Na2ScInI6 (R3)

Na2ScInI6 was derived from K2ScInBr6 (R3) by replacing K by Na, then replacing Br by I.

The geometry is from r2SCAN (our DFT code, 500 eV cutoff) under symmetry constraints. Single-point runs followed with the hybrid HSE06 (VASP). Values from PBEsol (our DFT code) and the machine-learned potential PET-OMat-S follow a separate relaxation.

Computing times, on virtual CPUs of a shared AMD EPYC server
Method | k-points | One run
r2SCAN (our DFT code) | 4×4×4 | 84 s on 1 CPU
PBEsol (our DFT code) | 4×4×4 | 37 s on 1 CPU
r2SCAN+SOC (our DFT code) | 4×4×4 | 1.7 min on 2 CPUs
B3PW91 (VASP) | 2×2×2 | not given
HSE06 (VASP) | 2×2×2 | not given
PET-OMat-S | n/a | under 1 s on 1 CPU
One run is the wall time to compute the 10-atom cell from scratch, at fixed geometry with those k-points, plus any analysis of its bands, orbitals and charges, which differs between methods.

Spin-orbit coupling is left out of the properties listed below, though the crystal holds I. The formation energy's elemental references include the I2 molecule.

The crystal is trigonal (R3). Its primitive cell in extended XYZ format, in Å:
10
Lattice="3.9606 2.2867 7.2893 -3.9606 2.2867 7.2893 0 -4.5733 7.2893" pbc="T T T"
Na 0 0 21.391
Na 0 0 10.783
Sc 0 0 6.685
I 2.785 0.18 12.365
I -1.236 -2.502 12.365
I -1.549 2.322 12.365
I 1.045 -2.078 8.462
I -2.323 0.134 8.462
I 1.277 1.944 8.462
In 0 0 17.366

Sc has 6 I at 2.90 to 2.93 Å.

Property | r2SCAN | HSE06 | PBEsol | PET-OMat-S
Band gap (eV) | 1.98 | 2.67 | 1.61 | n/a
Formation energy (eV/atom) | −1.390 | n/a | −1.245 | −1.210
Volume per atom (Å³) | 39.61 | n/a | 38.03 | 40.93
Mean static permittivity | 11.7 | n/a | 11.9 | n/a
Bulk modulus (GPa) | n/a | n/a | 15 | 13
Harmonic-mean electron mass (m_e) | 1.295 | n/a | 1.010 | n/a

In r2SCAN the gap is indirect; the valence edge is mainly I p and In s; the conduction edge is mainly Sc d. AK13 in the program VASP disagrees on the harmonic-mean electron mass, giving 2.322 m_e. Local-orbital LDA in the program CP2K has no result, as its relaxation didn't settle in 14 steps.

At 0 K, r2SCAN finds no imaginary vibration at the zone centre.